Relaxed structures: BaGaAl

In BaGaAl, one Ga atom in 8 was replaced by In or Hg. All runs used one cell of 24 atoms, in which the atoms and the lattice relaxed.

BaGaAl (P4/nmm), relaxed in SG4 (VASP) (doubtful: the k-mesh, or the interpolation on it, may be too coarse):
{"group": "P4/nmm", "origin": 2, "cell": {"a": 4.439, "c": 8.134}, "sites": [["Al", "2a", 0.25, 0.75, 0], ["Ba", "2c", 0.25, 0.25, 0.3235], ["Ga", "2c", 0.25, 0.25, 0.8079]]}

BaGaAl (P4/nmm), relaxed in r2SCAN+D3(BJ)-ATM (our DFT code) (doubtful: the k-mesh, or the interpolation on it, may be too coarse):
{"group": "P4/nmm", "origin": 2, "cell": {"a": 4.458, "c": 8.24}, "sites": [["Al", "2a", 0.25, 0.75, 0], ["Ba", "2c", 0.25, 0.25, 0.3235], ["Ga", "2c", 0.25, 0.25, 0.8112]]}

BaGaAl (P4/nmm), relaxed in HSE06 (our DFT code):
{"group": "P4/nmm", "origin": 2, "cell": {"a": 4.506, "c": 8.344}, "sites": [["Al", "2a", 0.25, 0.75, 0], ["Ba", "2c", 0.25, 0.25, 0.3179], ["Ga", "2c", 0.25, 0.25, 0.8125]]}

In substituting for Ga in BaGaAl (P4/nmm), 1 in 8, relaxed in r2SCAN (our DFT code) (doubtful: the k-mesh, or the interpolation on it, may be too coarse):
{"group": "I4mm", "cell": {"a": 9.036, "c": 16.702}, "sites": [["Al", "8d", 0, 0.2527, 0.0008], ["Al", "8d", 0, 0.2596, 0.5009], ["Ba", "2a", 0, 0, 0.1598], ["Ba", "2a", 0, 0, 0.6544], ["Ba", "4b", 0, 0.5, 0.1618], ["Ba", "8c", 0.2442, 0.2442, 0.8397], ["Ga", "2a", 0, 0, 0.9103], ["Ga", "4b", 0, 0.5, 0.4052], ["Ga", "8c", 0.25, 0.25, 0.5936], ["In", "2a", 0, 0, 0.4013]]}

In substituting for Ga in BaGaAl (P4/nmm), 1 in 8, relaxed in PBEsol (our DFT code) (doubtful: the k-mesh, or the interpolation on it, may be too coarse):
{"group": "I4mm", "cell": {"a": 8.958, "c": 16.221}, "sites": [["Al", "8d", 0, 0.2526, 0.0008], ["Al", "8d", 0, 0.2589, 0.501], ["Ba", "2a", 0, 0, 0.161], ["Ba", "2a", 0, 0, 0.6567], ["Ba", "4b", 0, 0.5, 0.1637], ["Ba", "8c", 0.2443, 0.2443, 0.8379], ["Ga", "2a", 0, 0, 0.907], ["Ga", "4b", 0, 0.5, 0.4019], ["Ga", "8c", 0.2499, 0.2499, 0.5968], ["In", "2a", 0, 0, 0.3983]]}

In substituting for Ga in BaGaAl (P4/nmm), 1 in 8, relaxed in SG4 (VASP) (doubtful: the k-mesh, or the interpolation on it, may be too coarse):
{"group": "I4mm", "cell": {"a": 8.949, "c": 16.287}, "sites": [["Al", "8d", 0, 0.2527, 0.0007], ["Al", "8d", 0, 0.2588, 0.501], ["Ba", "2a", 0, 0, 0.1609], ["Ba", "2a", 0, 0, 0.6566], ["Ba", "4b", 0, 0.5, 0.1634], ["Ba", "8c", 0.2442, 0.2442, 0.8381], ["Ga", "2a", 0, 0, 0.9077], ["Ga", "4b", 0, 0.5, 0.4025], ["Ga", "8c", 0.2499, 0.2499, 0.5963], ["In", "2a", 0, 0, 0.3988]]}

In substituting for Ga in BaGaAl (P4/nmm), 1 in 8, relaxed in r2SCAN+D3(BJ)-ATM (our DFT code) (doubtful: the k-mesh, or the interpolation on it, may be too coarse):
{"group": "I4mm", "cell": {"a": 8.994, "c": 16.487}, "sites": [["Al", "8d", 0, 0.2527, 0.0008], ["Al", "8d", 0, 0.2594, 0.501], ["Ba", "2a", 0, 0, 0.1612], ["Ba", "2a", 0, 0, 0.6563], ["Ba", "4b", 0, 0.5, 0.1635], ["Ba", "8c", 0.2443, 0.2443, 0.838], ["Ga", "2a", 0, 0, 0.9091], ["Ga", "4b", 0, 0.5, 0.4041], ["Ga", "8c", 0.25, 0.25, 0.5948], ["In", "2a", 0, 0, 0.4003]]}

Hg substituting for Ga in BaGaAl (P4/nmm), 1 in 8, relaxed in r2SCAN (our DFT code) (doubtful: the k-mesh, or the interpolation on it, may be too coarse):
{"group": "I4mm", "cell": {"a": 9.067, "c": 16.444}, "sites": [["Al", "8d", 0, 0.2512, 0.0006], ["Al", "8d", 0, 0.2527, 0.4999], ["Ba", "2a", 0, 0, 0.1613], ["Ba", "2a", 0, 0, 0.6567], ["Ba", "4b", 0, 0.5, 0.1599], ["Ba", "8c", 0.2472, 0.2472, 0.8405], ["Ga", "2a", 0, 0, 0.9085], ["Ga", "4b", 0, 0.5, 0.4076], ["Ga", "8c", 0.2496, 0.2496, 0.5936], ["Hg", "2a", 0, 0, 0.4001]]}

Hg substituting for Ga in BaGaAl (P4/nmm), 1 in 8, relaxed in PBEsol (our DFT code) (doubtful: the k-mesh, or the interpolation on it, may be too coarse):
{"group": "I4mm", "cell": {"a": 9.007, "c": 15.974}, "sites": [["Al", "8d", 0, 0.2514, 0.0006], ["Al", "8d", 0, 0.2526, 0.4999], ["Ba", "2a", 0, 0, 0.1624], ["Ba", "2a", 0, 0, 0.6583], ["Ba", "4b", 0, 0.5, 0.1613], ["Ba", "8c", 0.247, 0.247, 0.8391], ["Ga", "2a", 0, 0, 0.9058], ["Ga", "4b", 0, 0.5, 0.4045], ["Ga", "8c", 0.2496, 0.2496, 0.5963], ["Hg", "2a", 0, 0, 0.3984]]}

Hg substituting for Ga in BaGaAl (P4/nmm), 1 in 8, relaxed in SG4 (VASP) (doubtful: the k-mesh, or the interpolation on it, may be too coarse):
{"group": "I4mm", "cell": {"a": 9.0, "c": 16.003}, "sites": [["Al", "8d", 0, 0.2516, 0.0006], ["Al", "8d", 0, 0.2527, 0.4999], ["Ba", "2a", 0, 0, 0.1623], ["Ba", "2a", 0, 0, 0.6584], ["Ba", "4b", 0, 0.5, 0.1614], ["Ba", "8c", 0.247, 0.247, 0.839], ["Ga", "2a", 0, 0, 0.9064], ["Ga", "4b", 0, 0.5, 0.4047], ["Ga", "8c", 0.2495, 0.2495, 0.596], ["Hg", "2a", 0, 0, 0.3987]]}

Hg substituting for Ga in BaGaAl (P4/nmm), 1 in 8, relaxed in r2SCAN+D3(BJ)-ATM (our DFT code) (doubtful: the k-mesh, or the interpolation on it, may be too coarse):
{"group": "I4mm", "cell": {"a": 9.032, "c": 16.192}, "sites": [["Al", "8d", 0, 0.2514, 0.0006], ["Al", "8d", 0, 0.2529, 0.5001], ["Ba", "2a", 0, 0, 0.1627], ["Ba", "2a", 0, 0, 0.6586], ["Ba", "4b", 0, 0.5, 0.1619], ["Ba", "8c", 0.2471, 0.2471, 0.8386], ["Ga", "2a", 0, 0, 0.9072], ["Ga", "4b", 0, 0.5, 0.4063], ["Ga", "8c", 0.2496, 0.2496, 0.5948], ["Hg", "2a", 0, 0, 0.3991]]}
